Relaxed structures: Ga6NPAs4

One point defect at a time was put into Ga6NPAs4: Ga vacancy (site 4 of 6); As-on-Ga antisite (site 4 of 6); As vacancy (site 2 of 4). The perfect cell has 36 atoms. Its lattice was held, and the atoms relaxed.

Ga6NPAs4 (Cm), relaxed in r2SCAN:
{"group": "Cm", "cell": {"a": 16.636, "b": 3.86, "c": 7.736, "beta": 103.38}, "sites": [["As", "2a", 0.0868, 0.5, 0.5434], ["As", "2a", 0.2417, 0, 0.8815], ["As", "2a", 0.4176, 0.5, 0.7195], ["As", "2a", 0.4245, 0.5, 0.2034], ["Ga", "2a", 0.0213, 0, 0.0115], ["Ga", "2a", 0.1538, 0.5, 0.8646], ["Ga", "2a", 0.16, 0.5, 0.2934], ["Ga", "2a", 0.3252, 0, 0.6607], ["Ga", "2a", 0.3365, 0, 0.1646], ["Ga", "2a", 0.4999, 0.5, 0.5031], ["N", "2a", 0.086, 0.5, 0.0458], ["P", "2a", 0.2468, 0, 0.3585]]}

Ga6NPAs4 (Cm), relaxed in PBEsol:
{"group": "Cm", "cell": {"a": 16.591, "b": 3.854, "c": 7.728, "beta": 103.38}, "sites": [["As", "2a", 0.0874, 0.5, 0.5436], ["As", "2a", 0.2415, 0, 0.8811], ["As", "2a", 0.4175, 0.5, 0.7206], ["As", "2a", 0.4248, 0.5, 0.2034], ["Ga", "2a", 0.022, 0, 0.0121], ["Ga", "2a", 0.1534, 0.5, 0.8651], ["Ga", "2a", 0.1599, 0.5, 0.2927], ["Ga", "2a", 0.3249, 0, 0.6598], ["Ga", "2a", 0.3367, 0, 0.1642], ["Ga", "2a", 0.4998, 0.5, 0.5038], ["N", "2a", 0.0855, 0.5, 0.0459], ["P", "2a", 0.2466, 0, 0.3578]]}

Ga6NPAs4 (Cm), relaxed in r2SCAN+rVV10:
{"group": "Cm", "cell": {"a": 16.572, "b": 3.846, "c": 7.714, "beta": 103.39}, "sites": [["As", "2a", 0.087, 0.5, 0.5434], ["As", "2a", 0.2417, 0, 0.8815], ["As", "2a", 0.4176, 0.5, 0.7201], ["As", "2a", 0.4247, 0.5, 0.2031], ["Ga", "2a", 0.0216, 0, 0.0116], ["Ga", "2a", 0.1536, 0.5, 0.8644], ["Ga", "2a", 0.1599, 0.5, 0.2933], ["Ga", "2a", 0.3251, 0, 0.6607], ["Ga", "2a", 0.3367, 0, 0.1645], ["Ga", "2a", 0.4997, 0.5, 0.5033], ["N", "2a", 0.0857, 0.5, 0.0457], ["P", "2a", 0.2468, 0, 0.3584]]}

A neutral Ga vacancy (site 4 of 6) in Ga6NPAs4 (Cm), 36-atom cell, relaxed in r2SCAN (doubtful: the result may have an error that comes from the set-up or the analysis):
35
Lattice="-1.7701 3.86 7.5306 -8.3181 5.7901 0.0214 -8.3181 -5.7901 0.0214" pbc="T T T"
Ga -7.989 -1.786 0.035
Ga -7.891 1.776 0.17
N -6.935 -0.058 0.344
N -6.83 3.351 0.483
Ga -3.022 1.951 1.309
Ga -11.467 0.016 1.372
Ga -11.328 3.861 1.356
As -9.951 1.886 1.532
As -9.934 -1.889 1.558
As -1.557 0.051 1.575
Ga -6.129 -0.078 2.207
Ga -6.172 3.73 2.246
P -13.319 -0.041 2.766
P -4.788 1.851 2.812
P -13.175 3.823 2.765
Ga -9.061 -2.003 3.798
Ga -9.301 1.909 3.83
Ga -9.103 5.839 3.869
As -7.809 0.028 4.036
As -7.849 3.8 4.122
As -15.918 1.893 4.169
Ga -12.415 -0.041 4.912
Ga -3.988 1.863 5.05
Ga -12.491 3.905 4.985
As -10.91 -1.94 5.352
As -11.084 1.972 5.418
As -10.885 5.723 5.499
Ga -7.317 0.068 6.489
Ga -7.234 3.846 6.524
Ga -15.709 1.831 6.619
As -5.78 5.766 6.649
As -5.786 1.921 6.676
As -14.281 3.846 6.71
Ga -10.059 -1.111 7.48
N -8.909 0.34 7.476

A neutral Ga vacancy (site 4 of 6) in Ga6NPAs4 (Cm), 36-atom cell, relaxed in PBEsol (doubtful: the result may have an error that comes from the set-up or the analysis):
35
Lattice="-1.7675 3.8542 7.5234 -8.2955 5.7813 0.0237 -8.2955 -5.7813 0.0237" pbc="T T T"
Ga -7.968 -1.775 0.044
Ga -7.864 1.762 0.182
N -6.913 -0.058 0.35
N -6.821 3.348 0.482
Ga -3.006 1.951 1.311
Ga -11.455 0.013 1.391
Ga -11.309 3.863 1.388
As -9.928 1.881 1.53
As -9.903 -1.874 1.573
As -1.545 0.046 1.596
Ga -6.085 -0.097 2.205
Ga -6.14 3.742 2.241
P -13.344 0.037 2.745
P -13.193 3.724 2.744
P -4.781 1.848 2.802
Ga -9.012 -2.019 3.813
Ga -9.286 1.905 3.837
Ga -9.062 5.866 3.899
As -7.77 0.032 4.036
As -15.782 1.892 4.143
As -7.822 3.799 4.118
Ga -12.386 -0.047 4.873
Ga -3.981 1.853 5.037
Ga -12.472 3.897 4.951
As -10.885 -1.94 5.339
As -11.069 1.967 5.429
As -10.865 5.699 5.504
Ga -7.305 0.071 6.492
Ga -7.219 3.844 6.519
Ga -15.685 1.83 6.608
As -5.754 5.764 6.636
As -5.764 1.921 6.68
As -14.243 3.837 6.702
Ga -10.047 -1.111 7.474
N -8.894 0.343 7.48

A neutral Ga vacancy (site 4 of 6) in Ga6NPAs4 (Cm), 36-atom cell, relaxed in r2SCAN+rVV10 (doubtful: the result may have an error that comes from the set-up or the analysis):
35
Lattice="-1.765 3.8462 7.5089 -8.2859 5.7693 0.0232 -8.2859 -5.7693 0.0232" pbc="T T T"
Ga -7.958 -1.781 0.043
Ga -7.862 1.77 0.171
N -6.909 -0.054 0.346
N -6.818 3.354 0.474
Ga -3.006 1.945 1.306
Ga -11.428 0.017 1.374
Ga -11.288 3.847 1.361
As -9.911 1.878 1.53
As -9.894 -1.877 1.561
As -1.549 0.046 1.577
Ga -6.099 -0.081 2.201
Ga -6.15 3.73 2.235
P -13.145 3.777 2.749
P -13.288 -0.01 2.755
P -4.772 1.85 2.8
Ga -9.021 -1.997 3.794
Ga -9.269 1.902 3.825
Ga -9.069 5.824 3.867
As -7.771 0.031 4.031
As -15.835 1.886 4.142
As -7.817 3.787 4.111
Ga -12.368 -0.045 4.893
Ga -3.974 1.857 5.031
Ga -12.449 3.885 4.961
As -10.864 -1.937 5.345
As -11.043 1.962 5.412
As -10.85 5.697 5.486
Ga -7.288 0.069 6.479
Ga -7.209 3.833 6.506
Ga -15.654 1.828 6.594
As -5.756 5.748 6.63
As -5.761 1.917 6.659
As -14.224 3.831 6.691
Ga -10.009 -1.128 7.473
N -8.873 0.333 7.472

A neutral As-on-Ga antisite (site 4 of 6) in Ga6NPAs4 (Cm), 36-atom cell, relaxed in r2SCAN (doubtful: the result may have an error that comes from the set-up or the analysis):
36
Lattice="-1.7701 3.86 7.5306 -8.3181 5.7901 0.0214 -8.3181 -5.7901 0.0214" pbc="T T T"
Ga -7.874 1.809 0.155
N -6.939 -0.056 0.32
N -6.828 3.389 0.508
Ga -11.381 0.036 1.32
Ga -3.013 1.929 1.307
Ga -11.285 3.825 1.269
As -9.944 -1.905 1.507
As -1.563 0.026 1.525
As -9.908 1.9 1.523
Ga -6.165 -0.062 2.177
Ga -6.195 3.686 2.292
As -14.488 1.875 2.497
P -4.788 1.825 2.804
P -13.128 3.831 2.828
P -13.174 -0.072 2.86
Ga -9.132 -1.912 3.734
Ga -9.264 1.934 3.792
Ga -9.149 5.773 3.808
As -7.808 0.036 3.993
As -7.837 3.816 4.134
As -16.137 1.927 4.338
Ga -12.345 -0.027 5.046
Ga -4.019 1.836 5.049
Ga -12.46 3.915 5.095
As -10.933 -1.982 5.32
As -11.055 2 5.379
As -10.877 5.744 5.494
Ga -7.344 0.073 6.381
Ga -7.231 3.846 6.512
Ga -15.598 1.836 6.749
As -5.823 1.91 6.664
As -14.294 3.887 6.747
As -5.782 5.75 6.672
N -8.991 0.342 7.282
Ga -10.09 -1.146 7.392
Ga -9.796 2.095 7.492

A neutral As-on-Ga antisite (site 4 of 6) in Ga6NPAs4 (Cm), 36-atom cell, relaxed in PBEsol (doubtful: the result may have an error that comes from the set-up or the analysis):
36
Lattice="-1.7675 3.8542 7.5234 -8.2955 5.7813 0.0237 -8.2955 -5.7813 0.0237" pbc="T T T"
Ga -7.849 1.797 0.161
N -6.922 -0.055 0.325
N -6.83 3.393 0.515
Ga -11.356 0.033 1.322
Ga -3 1.923 1.3
Ga -11.253 3.818 1.272
As -9.916 -1.901 1.504
As -1.554 0.02 1.525
As -9.879 1.892 1.521
Ga -6.14 -0.062 2.173
Ga -6.178 3.682 2.294
As -14.469 1.873 2.461
P -13.148 -0.078 2.849
P -4.772 1.821 2.8
P -13.093 3.822 2.817
Ga -9.099 -1.907 3.73
Ga -9.245 1.933 3.793
Ga -9.123 5.772 3.812
As -7.778 0.044 3.994
As -7.814 3.812 4.136
As -16.084 1.93 4.342
Ga -12.319 -0.034 5.037
Ga -4.009 1.824 5.042
Ga -12.439 3.903 5.085
As -10.903 -1.984 5.314
As -11.029 1.989 5.386
As -10.849 5.723 5.498
Ga -7.322 0.08 6.38
Ga -7.218 3.847 6.509
As -5.806 1.915 6.656
As -14.262 3.883 6.74
As -5.775 5.751 6.662
Ga -15.572 1.843 6.754
N -8.95 0.343 7.323
Ga -10.058 -1.152 7.389
Ga -9.767 2.1 7.496

A neutral As-on-Ga antisite (site 4 of 6) in Ga6NPAs4 (Cm), 36-atom cell, relaxed in r2SCAN+rVV10 (doubtful: the result may have an error that comes from the set-up or the analysis):
36
Lattice="-1.765 3.8462 7.5089 -8.2859 5.7693 0.0232 -8.2859 -5.7693 0.0232" pbc="T T T"
Ga -7.847 1.803 0.154
N -6.915 -0.051 0.319
N -6.816 3.391 0.506
Ga -11.336 0.033 1.321
Ga -2.997 1.921 1.302
Ga -11.24 3.811 1.269
As -9.902 -1.899 1.503
As -1.552 0.021 1.521
As -9.869 1.892 1.521
Ga -6.141 -0.06 2.168
Ga -6.173 3.678 2.286
As -14.438 1.864 2.483
P -4.77 1.819 2.795
P -13.08 3.816 2.818
P -13.124 -0.075 2.855
Ga -9.096 -1.905 3.726
Ga -9.231 1.927 3.786
Ga -9.117 5.753 3.802
As -7.773 0.037 3.983
As -7.806 3.803 4.125
As -16.074 1.921 4.328
Ga -12.297 -0.032 5.038
Ga -4.008 1.829 5.035
Ga -12.42 3.899 5.081
As -10.888 -1.981 5.312
As -11.016 1.99 5.369
As -10.84 5.72 5.482
Ga -7.313 0.076 6.363
Ga -7.207 3.836 6.493
As -5.801 1.908 6.647
Ga -15.545 1.837 6.731
As -14.24 3.875 6.732
As -5.763 5.734 6.655
N -8.955 0.338 7.264
Ga -10.037 -1.16 7.38
Ga -9.758 2.09 7.474

A neutral As vacancy (site 2 of 4) in Ga6NPAs4 (Cm), 36-atom cell, relaxed in r2SCAN:
35
Lattice="-1.7701 3.86 7.5306 -8.3181 5.7901 0.0214 -8.3181 -5.7901 0.0214" pbc="T T T"
Ga -7.985 -1.916 0.146
Ga -16.359 -0.022 0.119
Ga -8.008 1.931 0.11
N -6.945 -3.856 0.286
N -6.991 0.007 0.364
N -7.046 3.887 0.373
Ga -3.08 2.015 1.182
Ga -11.27 -0.111 1.339
Ga -11.32 3.876 1.299
As -1.653 0.086 1.559
As -9.963 1.906 1.567
As -9.811 -2.039 1.783
Ga -14.246 1.915 1.946
Ga -6.22 0.013 2.226
Ga -6.25 3.851 2.222
P -13.198 -0.028 2.73
P -4.891 1.943 2.706
P -13.204 3.863 2.749
Ga -9.217 1.889 3.83
Ga -9.123 6.088 3.837
Ga -8.911 -2.492 4.113
As -7.885 -0.161 4.093
As -7.91 3.957 4.098
Ga -12.395 0.004 5.001
Ga -4.095 1.958 4.991
Ga -12.348 3.859 5.008
As -10.937 -1.941 5.411
As -10.944 5.836 5.424
As -10.96 1.922 5.478
Ga -7.229 0.012 6.446
Ga -15.828 2.074 6.424
Ga -7.32 3.906 6.515
As -5.968 5.915 6.548
As -5.86 1.988 6.66
As -14.13 3.836 6.681

A neutral As vacancy (site 2 of 4) in Ga6NPAs4 (Cm), 36-atom cell, relaxed in PBEsol:
35
Lattice="-1.7675 3.8542 7.5234 -8.2955 5.7813 0.0237 -8.2955 -5.7813 0.0237" pbc="T T T"
Ga -16.304 -0.007 0.122
Ga -7.973 1.933 0.113
Ga -7.96 -1.911 0.156
N -6.943 -3.853 0.288
N -6.981 0.01 0.365
N -7.033 3.875 0.367
Ga -3.069 2.021 1.177
Ga -11.239 -0.117 1.345
Ga -11.287 3.872 1.307
As -1.642 0.093 1.56
As -9.934 1.902 1.564
As -9.771 -2.035 1.809
Ga -14.225 1.912 1.959
Ga -6.209 0.017 2.223
Ga -6.235 3.839 2.211
P -13.168 -0.034 2.725
P -4.877 1.939 2.702
P -13.174 3.862 2.747
Ga -9.2 1.885 3.833
Ga -9.079 6.104 3.84
Ga -8.859 -2.524 4.124
As -7.874 -0.175 4.088
As -7.887 3.956 4.094
Ga -12.364 -0.001 4.988
Ga -4.086 1.958 4.983
Ga -12.32 3.859 4.998
As -10.896 -1.937 5.402
As -10.909 5.83 5.421
As -10.941 1.92 5.486
Ga -7.223 0.011 6.448
Ga -15.797 2.067 6.41
Ga -7.31 3.899 6.514
As -5.956 5.906 6.536
As -5.848 1.984 6.656
As -14.098 3.828 6.678

A neutral As vacancy (site 2 of 4) in Ga6NPAs4 (Cm), 36-atom cell, relaxed in r2SCAN+rVV10:
35
Lattice="-1.765 3.8462 7.5089 -8.2859 5.7693 0.0232 -8.2859 -5.7693 0.0232" pbc="T T T"
Ga -7.956 -1.909 0.148
Ga -16.297 -0.015 0.12
Ga -7.973 1.929 0.108
N -6.93 -3.847 0.287
N -6.97 0.009 0.362
N -7.022 3.872 0.367
Ga -3.066 2.009 1.176
Ga -11.224 -0.115 1.342
Ga -11.278 3.859 1.303
As -1.647 0.084 1.555
As -9.921 1.897 1.563
As -9.765 -2.035 1.79
Ga -14.219 1.904 1.962
Ga -6.199 0.014 2.221
Ga -6.226 3.834 2.212
P -13.149 -0.031 2.726
P -4.871 1.934 2.699
P -13.161 3.847 2.748
Ga -9.184 1.881 3.822
Ga -9.068 6.082 3.821
Ga -8.859 -2.496 4.111
As -7.854 -0.164 4.086
As -7.877 3.944 4.085
Ga -12.35 0.002 4.988
Ga -4.08 1.951 4.978
Ga -12.302 3.851 4.996
As -10.89 -1.934 5.393
As -10.891 5.818 5.404
As -10.922 1.917 5.468
Ga -7.205 0.011 6.436
Ga -15.775 2.071 6.391
Ga -7.296 3.893 6.496
As -5.95 5.898 6.527
As -5.84 1.982 6.644
As -14.075 3.822 6.668
